Relaxed structures: In2Ga5AlP8

One point defect at a time was put into In2Ga5AlP8: In-on-Ga antisite (site 3 of 5); Ga vacancy (site 4 of 5); In vacancy (site 1 of 2). The perfect cell has 48 atoms. Its lattice was held, and the atoms relaxed.

In2Ga5AlP8 (P3m1), relaxed in r2SCAN+D3(BJ)-ATM:
{"group": "P3m1", "cell": {"a": 3.908, "c": 25.882}, "sites": [["Al", "1b", "1/3", "2/3", 0.7556], ["Ga", "1b", "1/3", "2/3", 0.2404], ["Ga", "1b", "1/3", "2/3", 0.9983], ["Ga", "1c", "2/3", "1/3", 0.1195], ["Ga", "1c", "2/3", "1/3", 0.6345], ["Ga", "1c", "2/3", "1/3", 0.8773], ["In", "1b", "1/3", "2/3", 0.5066], ["In", "1c", "2/3", "1/3", 0.37], ["P", "1b", "1/3", "2/3", 0.0897], ["P", "1b", "1/3", "2/3", 0.3311], ["P", "1b", "1/3", "2/3", 0.6048], ["P", "1b", "1/3", "2/3", 0.8472], ["P", "1c", "2/3", "1/3", 0.2109], ["P", "1c", "2/3", "1/3", 0.4675], ["P", "1c", "2/3", "1/3", 0.726], ["P", "1c", "2/3", "1/3", 0.9686]]}

A neutral In-on-Ga antisite (site 3 of 5) in In2Ga5AlP8 (P3m1), 48-atom cell, relaxed in r2SCAN:
{"group": "P31m", "cell": {"a": 6.794, "c": 25.97}, "sites": [["Al", "1a", 0, 0, 0.2445], ["Al", "2b", "1/3", "2/3", 0.2445], ["Ga", "1a", 0, 0, 0.0019], ["Ga", "2b", "1/3", "2/3", 0.0031], ["Ga", "2b", "1/3", "2/3", 0.7599], ["Ga", "3c", 0, 0.6635, 0.8821], ["Ga", "3c", 0, 0.6671, 0.1233], ["Ga", "3c", 0, 0.6675, 0.365], ["In", "1a", 0, 0, 0.4939], ["In", "1a", 0, 0, 0.7588], ["In", "2b", "1/3", "2/3", 0.4918], ["In", "3c", 0, 0.6608, 0.6284], ["P", "1a", 0, 0, 0.1532], ["P", "1a", 0, 0, 0.3953], ["P", "1a", 0, 0, 0.6622], ["P", "1a", 0, 0, 0.9103], ["P", "2b", "1/3", "2/3", 0.1531], ["P", "2b", "1/3", "2/3", 0.3941], ["P", "2b", "1/3", "2/3", 0.669], ["P", "2b", "1/3", "2/3", 0.9122], ["P", "3c", 0, 0.6487, 0.7911], ["P", "3c", 0, 0.664, 0.5311], ["P", "3c", 0, 0.6669, 0.2737], ["P", "3c", 0, 0.6673, 0.0322]]}

A neutral In-on-Ga antisite (site 3 of 5) in In2Ga5AlP8 (P3m1), 48-atom cell, relaxed in PBEsol:
{"group": "P31m", "cell": {"a": 6.776, "c": 25.867}, "sites": [["Al", "1a", 0, 0, 0.7554], ["Al", "2b", "1/3", "2/3", 0.7554], ["Ga", "1a", 0, 0, 0.9981], ["Ga", "2b", "1/3", "2/3", 0.2402], ["Ga", "2b", "1/3", "2/3", 0.9968], ["Ga", "3c", 0, 0.3324, 0.6348], ["Ga", "3c", 0, 0.333, 0.8766], ["Ga", "3c", 0, 0.3363, 0.1179], ["In", "1a", 0, 0, 0.2413], ["In", "1a", 0, 0, 0.5061], ["In", "2b", "1/3", "2/3", 0.5082], ["In", "3c", 0, 0.3393, 0.3717], ["P", "1a", 0, 0, 0.0898], ["P", "1a", 0, 0, 0.338], ["P", "1a", 0, 0, 0.6045], ["P", "1a", 0, 0, 0.8469], ["P", "2b", "1/3", "2/3", 0.0879], ["P", "2b", "1/3", "2/3", 0.3311], ["P", "2b", "1/3", "2/3", 0.6058], ["P", "2b", "1/3", "2/3", 0.847], ["P", "3c", 0, 0.3326, 0.9679], ["P", "3c", 0, 0.3331, 0.7261], ["P", "3c", 0, 0.3361, 0.4689], ["P", "3c", 0, 0.351, 0.209]]}

A neutral In-on-Ga antisite (site 3 of 5) in In2Ga5AlP8 (P3m1), 48-atom cell, relaxed in r2SCAN+D3(BJ)-ATM:
{"group": "P31m", "cell": {"a": 6.769, "c": 25.882}, "sites": [["Al", "1a", 0, 0, 0.2444], ["Al", "2b", "1/3", "2/3", 0.2445], ["Ga", "1a", 0, 0, 0.0019], ["Ga", "2b", "1/3", "2/3", 0.0032], ["Ga", "2b", "1/3", "2/3", 0.76], ["Ga", "3c", 0, 0.6636, 0.8821], ["Ga", "3c", 0, 0.6671, 0.1233], ["Ga", "3c", 0, 0.6676, 0.3649], ["In", "1a", 0, 0, 0.4938], ["In", "1a", 0, 0, 0.7588], ["In", "2b", "1/3", "2/3", 0.4917], ["In", "3c", 0, 0.6606, 0.6283], ["P", "1a", 0, 0, 0.1531], ["P", "1a", 0, 0, 0.3952], ["P", "1a", 0, 0, 0.6622], ["P", "1a", 0, 0, 0.9103], ["P", "2b", "1/3", "2/3", 0.153], ["P", "2b", "1/3", "2/3", 0.394], ["P", "2b", "1/3", "2/3", 0.6692], ["P", "2b", "1/3", "2/3", 0.9122], ["P", "3c", 0, 0.6486, 0.7912], ["P", "3c", 0, 0.6639, 0.5311], ["P", "3c", 0, 0.6669, 0.2737], ["P", "3c", 0, 0.6674, 0.0322]]}

A neutral Ga vacancy (site 4 of 5) in In2Ga5AlP8 (P3m1), 48-atom cell, spin-polarized, relaxed in r2SCAN:
{"group": "P31m", "cell": {"a": 6.794, "c": 25.97}, "sites": [["Al", "3c", 0, 0.3368, 0.2465], ["Ga", "1a", 0, 0, 0.124], ["Ga", "1a", 0, 0, 0.8809], ["Ga", "2b", "1/3", "2/3", 0.1241], ["Ga", "2b", "1/3", "2/3", 0.3676], ["Ga", "2b", "1/3", "2/3", 0.881], ["Ga", "3c", 0, 0.3332, 0.0026], ["Ga", "3c", 0, 0.3336, 0.7595], ["In", "1a", 0, 0, 0.6292], ["In", "2b", "1/3", "2/3", 0.6281], ["In", "3c", 0, 0.3317, 0.4895], ["P", "1a", 0, 0, 0.0323], ["P", "1a", 0, 0, 0.2713], ["P", "1a", 0, 0, 0.5323], ["P", "1a", 0, 0, 0.7891], ["P", "2b", "1/3", "2/3", 0.0323], ["P", "2b", "1/3", "2/3", 0.2756], ["P", "2b", "1/3", "2/3", 0.531], ["P", "2b", "1/3", "2/3", 0.7893], ["P", "3c", 0, 0.3202, 0.393], ["P", "3c", 0, 0.3331, 0.1541], ["P", "3c", 0, 0.3334, 0.9108], ["P", "3c", 0, 0.3342, 0.6685]]}

A neutral Ga vacancy (site 4 of 5) in In2Ga5AlP8 (P3m1), 48-atom cell, spin-polarized, relaxed in PBEsol (doubtful):
{"group": "P31m", "cell": {"a": 6.776, "c": 25.867}, "sites": [["Al", "3c", 0, 0.6746, 0.7516], ["Ga", "1a", 0, 0, 0.1189], ["Ga", "1a", 0, 0, 0.8754], ["Ga", "2b", "1/3", "2/3", 0.1189], ["Ga", "2b", "1/3", "2/3", 0.6334], ["Ga", "2b", "1/3", "2/3", 0.8742], ["Ga", "3c", 0, 0.6662, 0.241], ["Ga", "3c", 0, 0.6664, 0.9967], ["In", "1a", 0, 0, 0.3715], ["In", "2b", "1/3", "2/3", 0.3733], ["In", "3c", 0, 0.6696, 0.5123], ["P", "1a", 0, 0, 0.2112], ["P", "1a", 0, 0, 0.4685], ["P", "1a", 0, 0, 0.718], ["P", "1a", 0, 0, 0.9675], ["P", "2b", "1/3", "2/3", 0.2111], ["P", "2b", "1/3", "2/3", 0.4708], ["P", "2b", "1/3", "2/3", 0.7252], ["P", "2b", "1/3", "2/3", 0.9667], ["P", "3c", 0, 0.6651, 0.3325], ["P", "3c", 0, 0.6664, 0.089], ["P", "3c", 0, 0.6686, 0.8449], ["P", "3c", 0, 0.6875, 0.6091]]}

A neutral Ga vacancy (site 4 of 5) in In2Ga5AlP8 (P3m1), 48-atom cell, spin-polarized, relaxed in r2SCAN+D3(BJ)-ATM:
{"group": "P31m", "cell": {"a": 6.769, "c": 25.882}, "sites": [["Al", "3c", 0, 0.3361, 0.2468], ["Ga", "1a", 0, 0, 0.1241], ["Ga", "1a", 0, 0, 0.881], ["Ga", "2b", "1/3", "2/3", 0.1244], ["Ga", "2b", "1/3", "2/3", 0.3675], ["Ga", "2b", "1/3", "2/3", 0.8811], ["Ga", "3c", 0, 0.3333, 0.0027], ["Ga", "3c", 0, 0.3337, 0.7595], ["In", "1a", 0, 0, 0.6292], ["In", "2b", "1/3", "2/3", 0.6278], ["In", "3c", 0, 0.331, 0.489], ["P", "1a", 0, 0, 0.0323], ["P", "1a", 0, 0, 0.2725], ["P", "1a", 0, 0, 0.5324], ["P", "1a", 0, 0, 0.7891], ["P", "2b", "1/3", "2/3", 0.0325], ["P", "2b", "1/3", "2/3", 0.2756], ["P", "2b", "1/3", "2/3", 0.5306], ["P", "2b", "1/3", "2/3", 0.7893], ["P", "3c", 0, 0.3173, 0.3925], ["P", "3c", 0, 0.3328, 0.1542], ["P", "3c", 0, 0.3334, 0.9109], ["P", "3c", 0, 0.3346, 0.6685]]}

A neutral In vacancy (site 1 of 2) in In2Ga5AlP8 (P3m1), 48-atom cell, spin-polarized, relaxed in r2SCAN:
{"group": "P31m", "cell": {"a": 6.794, "c": 25.97}, "sites": [["Al", "3c", 0, 0.3336, 0.245], ["Ga", "1a", 0, 0, 0.1223], ["Ga", "1a", 0, 0, 0.3661], ["Ga", "1a", 0, 0, 0.8804], ["Ga", "2b", "1/3", "2/3", 0.1225], ["Ga", "2b", "1/3", "2/3", 0.3671], ["Ga", "2b", "1/3", "2/3", 0.8778], ["Ga", "3c", 0, 0.3274, 0.7557], ["Ga", "3c", 0, 0.3343, 0.0006], ["In", "2b", "1/3", "2/3", 0.6339], ["In", "3c", 0, 0.316, 0.496], ["P", "1a", 0, 0, 0.0304], ["P", "1a", 0, 0, 0.2743], ["P", "1a", 0, 0, 0.5455], ["P", "1a", 0, 0, 0.7899], ["P", "2b", "1/3", "2/3", 0.0308], ["P", "2b", "1/3", "2/3", 0.2749], ["P", "2b", "1/3", "2/3", 0.5343], ["P", "2b", "1/3", "2/3", 0.7855], ["P", "3c", 0, 0.2774, 0.6656], ["P", "3c", 0, 0.3323, 0.3969], ["P", "3c", 0, 0.3333, 0.1528], ["P", "3c", 0, 0.3348, 0.9088]]}

A neutral In vacancy (site 1 of 2) in In2Ga5AlP8 (P3m1), 48-atom cell, spin-polarized, relaxed in PBEsol:
{"group": "P31m", "cell": {"a": 6.776, "c": 25.867}, "sites": [["Al", "3c", 0, 0.6661, 0.7545], ["Ga", "1a", 0, 0, 0.1196], ["Ga", "1a", 0, 0, 0.6333], ["Ga", "1a", 0, 0, 0.8777], ["Ga", "2b", "1/3", "2/3", 0.1236], ["Ga", "2b", "1/3", "2/3", 0.6317], ["Ga", "2b", "1/3", "2/3", 0.8774], ["Ga", "3c", 0, 0.6654, 0.9999], ["Ga", "3c", 0, 0.6752, 0.2459], ["In", "2b", "1/3", "2/3", 0.3654], ["In", "3c", 0, 0.6868, 0.5028], ["P", "1a", 0, 0, 0.2102], ["P", "1a", 0, 0, 0.4509], ["P", "1a", 0, 0, 0.7252], ["P", "1a", 0, 0, 0.97], ["P", "2b", "1/3", "2/3", 0.2162], ["P", "2b", "1/3", "2/3", 0.465], ["P", "2b", "1/3", "2/3", 0.7242], ["P", "2b", "1/3", "2/3", 0.9694], ["P", "3c", 0, 0.6645, 0.0919], ["P", "3c", 0, 0.6667, 0.8471], ["P", "3c", 0, 0.6684, 0.602], ["P", "3c", 0, 0.7365, 0.3362]]}

A neutral In vacancy (site 1 of 2) in In2Ga5AlP8 (P3m1), 48-atom cell, spin-polarized, relaxed in r2SCAN+D3(BJ)-ATM:
{"group": "P31m", "cell": {"a": 6.769, "c": 25.882}, "sites": [["Al", "3c", 0, 0.3337, 0.245], ["Ga", "1a", 0, 0, 0.1223], ["Ga", "1a", 0, 0, 0.3662], ["Ga", "1a", 0, 0, 0.8805], ["Ga", "2b", "1/3", "2/3", 0.1225], ["Ga", "2b", "1/3", "2/3", 0.3673], ["Ga", "2b", "1/3", "2/3", 0.8774], ["Ga", "3c", 0, 0.3266, 0.7553], ["Ga", "3c", 0, 0.3344, 0.0005], ["In", "2b", "1/3", "2/3", 0.6338], ["In", "3c", 0, 0.3148, 0.4962], ["P", "1a", 0, 0, 0.0303], ["P", "1a", 0, 0, 0.2744], ["P", "1a", 0, 0, 0.5467], ["P", "1a", 0, 0, 0.79], ["P", "2b", "1/3", "2/3", 0.0308], ["P", "2b", "1/3", "2/3", 0.2751], ["P", "2b", "1/3", "2/3", 0.5344], ["P", "2b", "1/3", "2/3", 0.7851], ["P", "3c", 0, 0.2736, 0.6652], ["P", "3c", 0, 0.3321, 0.3971], ["P", "3c", 0, 0.3333, 0.1528], ["P", "3c", 0, 0.335, 0.9087]]}
